Relaxed structures: Pt3Sn

The amount of Si in Pt3Sn was varied, by putting it in place of one Sn atom in cells of 32 and 16 atoms. In each cell the atoms and the lattice relaxed.

Si substituting for Sn in Pt3Sn (Pm-3m), 12.5% Si, relaxed in r2SCAN:
{"group": "Pm-3m", "cell": {"a": 8.017}, "sites": [["Pt", "12i", 0, 0.245, 0.245], ["Pt", "12j", 0.2487, 0.2487, 0.5], ["Si", "1a", 0, 0, 0], ["Sn", "1b", 0.5, 0.5, 0.5], ["Sn", "3c", 0, 0.5, 0.5], ["Sn", "3d", 0, 0, 0.5]]}

Si substituting for Sn in Pt3Sn (Pm-3m), 12.5% Si, relaxed in PBEsol:
{"group": "Pm-3m", "cell": {"a": 7.98}, "sites": [["Pt", "12i", 0, 0.245, 0.245], ["Pt", "12j", 0.2487, 0.2487, 0.5], ["Si", "1a", 0, 0, 0], ["Sn", "1b", 0.5, 0.5, 0.5], ["Sn", "3c", 0, 0.5, 0.5], ["Sn", "3d", 0, 0, 0.5]]}

Si substituting for Sn in Pt3Sn (Pm-3m), 12.5% Si, relaxed in r2SCAN+SOC:
{"group": "Pm-3m", "cell": {"a": 8.013}, "sites": [["Pt", "12i", 0, 0.2449, 0.2449], ["Pt", "12j", 0.2487, 0.2487, 0.5], ["Si", "1a", 0, 0, 0], ["Sn", "1b", 0.5, 0.5, 0.5], ["Sn", "3c", 0, 0.5, 0.5], ["Sn", "3d", 0, 0, 0.5]]}

Si substituting for Sn in Pt3Sn (Pm-3m), 12.5% Si, relaxed in HSE06:
{"group": "Pm-3m", "cell": {"a": 7.995}, "sites": [["Pt", "12i", 0, 0.2452, 0.2452], ["Pt", "12j", 0.2487, 0.2487, 0.5], ["Si", "1a", 0, 0, 0], ["Sn", "1b", 0.5, 0.5, 0.5], ["Sn", "3c", 0, 0.5, 0.5], ["Sn", "3d", 0, 0, 0.5]]}

Si substituting for Sn in Pt3Sn (Pm-3m), 25% Si, relaxed in r2SCAN:
{"group": "I4mm", "cell": {"a": 7.906, "c": 8.219}, "sites": [["Pt", "8c", 0.2172, 0.2172, 0.9932], ["Pt", "8d", 0, 0.2498, 0.2667], ["Pt", "8d", 0, 0.2515, 0.7272], ["Si", "2a", 0, 0, 0.0624], ["Sn", "2a", 0, 0, 0.5033], ["Sn", "4b", 0, 0.5, 0.0011]]}

Si substituting for Sn in Pt3Sn (Pm-3m), 25% Si, relaxed in PBEsol:
{"group": "I4mm", "cell": {"a": 7.878, "c": 8.14}, "sites": [["Pt", "8c", 0.2208, 0.2208, 0.9947], ["Pt", "8d", 0, 0.2494, 0.265], ["Pt", "8d", 0, 0.2507, 0.7304], ["Si", "2a", 0, 0, 0.0513], ["Sn", "2a", 0, 0, 0.5027], ["Sn", "4b", 0, 0.5, 0.001]]}

Si substituting for Sn in Pt3Sn (Pm-3m), 25% Si, relaxed in r2SCAN+SOC:
{"group": "I4mm", "cell": {"a": 7.902, "c": 8.21}, "sites": [["Pt", "8c", 0.2182, 0.2182, 0.9933], ["Pt", "8d", 0, 0.2497, 0.266], ["Pt", "8d", 0, 0.2512, 0.7282], ["Si", "2a", 0, 0, 0.0612], ["Sn", "2a", 0, 0, 0.5031], ["Sn", "4b", 0, 0.5, 0.0011]]}

Si substituting for Sn in Pt3Sn (Pm-3m), 25% Si, relaxed in HSE06:
{"group": "I4mm", "cell": {"a": 7.887, "c": 8.179}, "sites": [["Pt", "8c", 0.2182, 0.2182, 0.9942], ["Pt", "8d", 0, 0.2497, 0.2666], ["Pt", "8d", 0, 0.2512, 0.728], ["Si", "2a", 0, 0, 0.0561], ["Sn", "2a", 0, 0, 0.503], ["Sn", "4b", 0, 0.5, 0.0012]]}
